Magnetic moments of Sr2VSi2O8 (P4bm)

The starting structure is that of Ba2TiSi2O8 (P4bm), with Ti replaced by V, and Ba replaced by Sr.

VASP relaxed the atoms and the lattice in PBE+U, with PBE PAW potentials (O, Si, V_pv, Sr_sv), a 520 eV cutoff, Gaussian smearing of 0.05 eV, U = 3.25 eV on V d and 3×3×5 k-points along the computed cell's own vectors. r2SCAN was run once at that geometry, with no U, from the same starting spins. The spins are collinear and spin–orbit coupling is left out, so no moment has an orbital part. An atom's moment is the part within a sphere round it, so the atoms' moments needn't add up to the cell's. In a test, such moments on V to Ni lay typically 0.2 to 0.4 μB from measured ordered moments. In a test, a search of spin orders like the one below ended with antiparallel spins for three in four known antiferromagnets, and with parallel ones for seven in eight ferromagnets.

Computing times, on virtual CPUs of a shared server
Method | k-points | Work | Runs | Total CPU time
PBE+U (VASP) | 3×3×5 | 1 cell of 26 atoms, relaxed | 3 | 44 min
r2SCAN (VASP) | 3×3×5 | 1 cell of 26 atoms, fixed geometry | 1 | 44 min
A total includes any relaxation, mostly from another method's geometry, and further runs for band edges, spin states, other properties or references, whose cells and meshes can differ.

The PBE+U formation energy is against the pure elements, each relaxed by the same method but with no U on V. It includes the fitted corrections of Wang et al. (2021) that the Materials Project uses: −0.687 eV for each O and −1.700 eV for each V. In a test on known compounds, such values lay typically 0.05 eV per atom from measured enthalpies, and over 0.18 in one case of ten. It doesn't show whether the crystal is stable against other compounds.

The crystal is tetragonal (P4bm). Its 26-atom cell in extended XYZ format, in Å:
26
Lattice="8.4706 0 0 0 8.4706 0 0 0 5.1063" pbc="T T T"
O 4.235 4.235 1.051
O 0 0 1.051
O 6.734 0.678 3.356
O 1.736 7.793 3.356
O 7.793 6.734 3.356
O 0.678 1.736 3.356
O 3.558 5.971 3.356
O 5.971 4.913 3.356
O 2.499 3.558 3.356
O 4.913 2.499 3.356
O 4.235 0 3.221
O 0 4.235 3.221
O 5.346 1.111 1.003
O 1.111 3.124 1.003
O 7.359 5.346 1.003
O 3.124 7.359 1.003
Si 3.128 7.363 2.61
Si 7.363 5.343 2.61
Si 1.108 3.128 2.61
Si 5.343 1.108 2.61
V 4.235 4.235 2.718
V 0 0 2.718
Sr 1.458 5.694 4.96
Sr 5.694 7.012 4.96
Sr 2.777 1.458 4.96
Sr 7.012 2.777 4.96

Spin moments in μB, in the same order of atoms:
PBE+U: −0.09 −0.09 0.00 0.00 0.00 0.00 0.00 0.00 0.00 0.00 0.00 0.00 0.00 0.00 0.00 0.00 0.00 0.00 0.00 0.00 1.04 1.04 0.00 0.00 0.00 0.00
r2SCAN: −0.11 −0.11 0.01 0.01 0.01 0.01 0.01 0.01 0.01 0.01 0.00 0.00 0.00 0.00 0.00 0.00 0.00 0.00 0.00 0.00 1.02 1.02 0.00 0.00 0.00 0.00

Net spin moment of the 26-atom cell: PBE+U gives 2.00 μB, r2SCAN gives 2.01 μB
Formation energy: PBE+U gives −3.201 eV/atom
Volume: PBE+U gives 14.09 Å³ per atom

In PBE+U the state given has parallel spins, and a gap at the computed k-points. Its spins started with sizes of 3 μB on V. The crystal was first relaxed from a start with parallel spins, and one other pattern of signs was then tried at that geometry. The first state is the one given. The other had antiparallel spins that cancel, and lay within 1 meV per atom of V of it, above or below. So small a difference leaves the true order open. The relaxation kept the symmetry of the atoms and their starting spins. Any distortions of under 0.02 Å were then averaged out.